Relaxed structures: SnCu

Shear strain was applied to SnCu between [0001] and [11-20]. The strain is the decrease of the right angle between them, in hundredths of a radian. Only the atoms relaxed in the strained cells.

SnCu (P63/mmc), relaxed in rMS-RPBEl (VASP):
{"group": "P6_3/mmc", "cell": {"a": 4.141, "c": 5.006}, "sites": [["Cu", "2a", 0, 0, 0], ["Sn", "2c", "1/3", "2/3", 0.25]]}

SnCu (P63/mmc), relaxed in optB88-vdW (CP2K):
{"group": "P6_3/mmc", "cell": {"a": 4.276, "c": 5.172}, "sites": [["Cu", "2a", 0, 0, 0], ["Sn", "2c", "1/3", "2/3", 0.25]]}

SnCu (P63/mmc), +1.5% shear strain between [0001] and [11-20], relaxed in r2SCAN (our DFT code):
{"group": "C2/c", "cell": {"a": 4.139, "b": 7.168, "c": 5.013, "beta": 90.86}, "sites": [["Cu", "4a", 0, 0, 0], ["Sn", "4e", 0, 0.3333, 0.75]]}

SnCu (P63/mmc), +1.5% shear strain between [0001] and [11-20], relaxed in PBEsol (our DFT code):
{"group": "C2/c", "cell": {"a": 4.118, "b": 7.132, "c": 4.981, "beta": 90.86}, "sites": [["Cu", "4a", 0, 0, 0], ["Sn", "4e", 0, 0.3333, 0.75]]}

SnCu (P63/mmc), +1.5% shear strain between [0001] and [11-20], relaxed in LDA (VASP):
{"group": "C2/c", "cell": {"a": 4.076, "b": 7.06, "c": 4.936, "beta": 90.86}, "sites": [["Cu", "4a", 0, 0, 0], ["Sn", "4e", 0, 0.3333, 0.75]]}

SnCu (P63/mmc), +1.5% shear strain between [0001] and [11-20], relaxed in r2SCAN+SOC (our DFT code):
{"group": "C2/c", "cell": {"a": 4.138, "b": 7.168, "c": 5.01, "beta": 90.86}, "sites": [["Cu", "4a", 0, 0, 0], ["Sn", "4e", 0, 0.3333, 0.75]]}

SnCu (P63/mmc), +1.5% shear strain between [0001] and [11-20], relaxed in rMS-RPBEl (VASP):
{"group": "C2/c", "cell": {"a": 4.14, "b": 7.171, "c": 5.01, "beta": 90.86}, "sites": [["Cu", "4a", 0, 0, 0], ["Sn", "4e", 0, 0.3333, 0.75]]}

SnCu (P63/mmc), +1.5% shear strain between [0001] and [11-20], relaxed in HSE06 (our DFT code):
{"group": "C2/c", "cell": {"a": 4.163, "b": 7.21, "c": 5.04, "beta": 90.86}, "sites": [["Cu", "4a", 0, 0, 0], ["Sn", "4e", 0, 0.3333, 0.75]]}

SnCu (P63/mmc), +1.5% shear strain between [0001] and [11-20], relaxed in optB88-vdW (CP2K):
{"group": "C2/c", "cell": {"a": 4.276, "b": 7.406, "c": 5.173, "beta": 90.86}, "sites": [["Cu", "4a", 0, 0, 0], ["Sn", "4e", 0, 0.3333, 0.75]]}

SnCu (P63/mmc), +3% shear strain between [0001] and [11-20], relaxed in r2SCAN (our DFT code):
{"group": "C2/c", "cell": {"a": 4.139, "b": 7.168, "c": 5.013, "beta": 91.72}, "sites": [["Cu", "4a", 0, 0, 0], ["Sn", "4e", 0, 0.3331, 0.75]]}

SnCu (P63/mmc), +3% shear strain between [0001] and [11-20], relaxed in PBEsol (our DFT code):
{"group": "C2/c", "cell": {"a": 4.118, "b": 7.132, "c": 4.981, "beta": 91.72}, "sites": [["Cu", "4a", 0, 0, 0], ["Sn", "4e", 0, 0.3331, 0.75]]}

SnCu (P63/mmc), +3% shear strain between [0001] and [11-20], relaxed in LDA (VASP):
{"group": "C2/c", "cell": {"a": 4.077, "b": 7.06, "c": 4.936, "beta": 91.72}, "sites": [["Cu", "4a", 0, 0, 0], ["Sn", "4e", 0, 0.3331, 0.75]]}

SnCu (P63/mmc), +3% shear strain between [0001] and [11-20], relaxed in r2SCAN+SOC (our DFT code):
{"group": "C2/c", "cell": {"a": 4.139, "b": 7.168, "c": 5.01, "beta": 91.72}, "sites": [["Cu", "4a", 0, 0, 0], ["Sn", "4e", 0, 0.3331, 0.75]]}

SnCu (P63/mmc), +3% shear strain between [0001] and [11-20], relaxed in rMS-RPBEl (VASP):
{"group": "C2/c", "cell": {"a": 4.141, "b": 7.171, "c": 5.011, "beta": 91.72}, "sites": [["Cu", "4a", 0, 0, 0], ["Sn", "4e", 0, 0.3331, 0.75]]}

SnCu (P63/mmc), +3% shear strain between [0001] and [11-20], relaxed in HSE06 (our DFT code):
{"group": "C2/c", "cell": {"a": 4.163, "b": 7.21, "c": 5.04, "beta": 91.72}, "sites": [["Cu", "4a", 0, 0, 0], ["Sn", "4e", 0, 0.3331, 0.75]]}

SnCu (P63/mmc), +3% shear strain between [0001] and [11-20], relaxed in optB88-vdW (CP2K):
{"group": "C2/c", "cell": {"a": 4.277, "b": 7.406, "c": 5.173, "beta": 91.72}, "sites": [["Cu", "4a", 0, 0, 0], ["Sn", "4e", 0, 0.3332, 0.75]]}

SnCu (P63/mmc), +4.5% shear strain between [0001] and [11-20], relaxed in r2SCAN (our DFT code):
{"group": "C2/c", "cell": {"a": 4.139, "b": 7.168, "c": 5.014, "beta": 92.58}, "sites": [["Cu", "4a", 0, 0, 0], ["Sn", "4e", 0, 0.3329, 0.75]]}

SnCu (P63/mmc), +4.5% shear strain between [0001] and [11-20], relaxed in PBEsol (our DFT code):
{"group": "C2/c", "cell": {"a": 4.119, "b": 7.132, "c": 4.982, "beta": 92.58}, "sites": [["Cu", "4a", 0, 0, 0], ["Sn", "4e", 0, 0.3329, 0.75]]}

SnCu (P63/mmc), +4.5% shear strain between [0001] and [11-20], relaxed in LDA (VASP):
{"group": "C2/c", "cell": {"a": 4.077, "b": 7.06, "c": 4.937, "beta": 92.58}, "sites": [["Cu", "4a", 0, 0, 0], ["Sn", "4e", 0, 0.3329, 0.75]]}

SnCu (P63/mmc), +4.5% shear strain between [0001] and [11-20], relaxed in r2SCAN+SOC (our DFT code):
{"group": "C2/c", "cell": {"a": 4.139, "b": 7.168, "c": 5.011, "beta": 92.58}, "sites": [["Cu", "4a", 0, 0, 0], ["Sn", "4e", 0, 0.3328, 0.75]]}

SnCu (P63/mmc), +4.5% shear strain between [0001] and [11-20], relaxed in rMS-RPBEl (VASP):
{"group": "C2/c", "cell": {"a": 4.141, "b": 7.171, "c": 5.012, "beta": 92.58}, "sites": [["Cu", "4a", 0, 0, 0], ["Sn", "4e", 0, 0.3329, 0.75]]}

SnCu (P63/mmc), +4.5% shear strain between [0001] and [11-20], relaxed in HSE06 (our DFT code):
{"group": "C2/c", "cell": {"a": 4.164, "b": 7.21, "c": 5.041, "beta": 92.58}, "sites": [["Cu", "4a", 0, 0, 0], ["Sn", "4e", 0, 0.3328, 0.75]]}

SnCu (P63/mmc), +4.5% shear strain between [0001] and [11-20], relaxed in optB88-vdW (CP2K):
{"group": "C2/c", "cell": {"a": 4.277, "b": 7.406, "c": 5.174, "beta": 92.58}, "sites": [["Cu", "4a", 0, 0, 0], ["Sn", "4e", 0, 0.3329, 0.75]]}
